Relaxed structures: Hf2ZrTiO8

In Hf2ZrTiO8, every Zr atom was replaced by V or Sn. Each began in the structure of Hf2ZrTiO8, and the atoms and the lattice relaxed within its symmetry.

Hf2TiVO8 (P-42m), held on the lattice of Hf2ZrTiO8, spin-polarized, relaxed in PBE (VASP):
{"group": "P-42m", "cell": {"a": 5.079, "c": 5.092}, "sites": [["Hf", "2f", 0, 0.5, 0.5], ["O", "4n", 0.1902, 0.1902, 0.2587], ["O", "4n", 0.3121, 0.3121, 0.7439], ["Ti", "1a", 0, 0, 0], ["V", "1d", 0.5, 0.5, 0]]}
